Computed properties of HfWTi2C4 (C2/m)

The starting structure is that of TiNbC2 (R-3m), with Nb replaced by equal parts of Hf and W in one ordered arrangement.

How was it computed?
Structure relaxed by PBE in the program VASP. Relaxed separately: the machine-learned potential SevenNet-0.

Computing times, on virtual CPUs of a shared server
Method | k-points | One run
PBE (VASP) | 12×12×7 | 5.1 min on 2 CPUs
r2SCAN (VASP) | 12×12×7 | 3.1 min on 16 CPUs
SevenNet-0 | n/a | under 1 s on 1 CPU
One run is the wall time to compute the 8-atom cell from scratch, at fixed geometry with those k-points, plus any analysis of its bands, orbitals and charges, which differs between methods.

The density of states is a broadened average over interpolated bands, and can be 20% or more from the value at the Fermi level itself. The formation energy's elemental references include diamond-cubic C. The k-mesh alone can make changes of about 3% in the density of states, so its trend here is hardly resolved.

What does the calculation predict?
Property | Method and value
Formation energy (eV/atom) | PBE gives −0.712, SevenNet-0 gives −0.727
Volume per atom (Å³) | PBE gives 10.78, SevenNet-0 gives 10.83
Bulk modulus (GPa) | SevenNet-0 gives 267
Density of states at E_F (states/eV per atom) | PBE gives 0.30

It has no band gap in PBE, and the states at the Fermi level are mainly Ti d, W d and C p.

What is known of its stability?
At 0 K, SevenNet-0 finds no imaginary vibration in a supercell of 64 atoms.

Where are the atoms?
Monoclinic, C2/m (No. 12), with a = 10.338 Å, b = 3.128 Å, c = 5.421 Å, β = 100.2°
C 4i (0.1266, 0, 0.384), 4i (0.3712, 0, 0.133)
Ti 4i (0.7478, 0, 0.252)
Hf 2a (0, 0, 0)
W 2d (0, 1/2, 1/2)